Crystal record: BaMgFeH6 (F-43m)

BaMgFeH6 was built from BaCaFeH6 (F-43m; itself made from Ca2RuH6 by substitution) by replacing Ca by Mg.

How was it computed?
Structure relaxed by PBEsol in the program VASP. Also run on that structure: the hybrid HSE06 (Quantum ESPRESSO). Relaxed separately: the machine-learned potential SevenNet-0.

A machine-learned potential finds that this structure, once disturbed, distorts and gains at least 81 meV per atom. The HSE06 k-mesh misses a band edge, which was reached by a step of 0.29 eV along the PBEsol bands. The properties listed below are for a state with no moment on Fe. A static permittivity above about 25 can be sensitive to the pseudopotential for Ba. Programs then differ by 10 to 40%, and two that agree can share an error.

What does the calculation predict?
Property | Method and value
Band gap (eV) | PBEsol gives 1.34, HSE06 gives 3.07
Formation energy (eV/atom) | PBEsol gives −0.319, SevenNet-0 gives −0.334
Volume per atom (Å³) | PBEsol gives 10.50, SevenNet-0 gives 10.79
Mean static permittivity | PBEsol gives 79.2
Mean electronic permittivity | PBEsol gives 6.02

In PBEsol the gap is nearly direct; the valence edge is mainly Fe d.

What is known of its stability?
At 0 K, PBEsol finds no imaginary vibration at the zone centre, though SevenNet-0 finds it unstable, with imaginary vibration at the zone centre (down to 587i cm⁻¹).

Where are the atoms?
Cubic, F-43m (No. 216), with a = 7.231 Å
H 24f (0, 0, 0.220)
Mg 4d (1/4, 1/4, 3/4)
Fe 4a (0, 0, 0)
Ba 4c (1/4, 1/4, 1/4)

Fe has 6 H at 1.59 Å.

Computing times, on virtual CPUs of a shared server
Method | k-points | One run
PBEsol (VASP) | 6×6×6 | not given
HSE06 (Quantum ESPRESSO) | 3×3×3 | 7.5 min on 2 CPUs
SevenNet-0 | n/a | under 1 s on 1 CPU
One run is the wall time to compute the 9-atom cell from scratch, at fixed geometry with those k-points, plus any analysis of its bands, orbitals and charges, which differs between methods.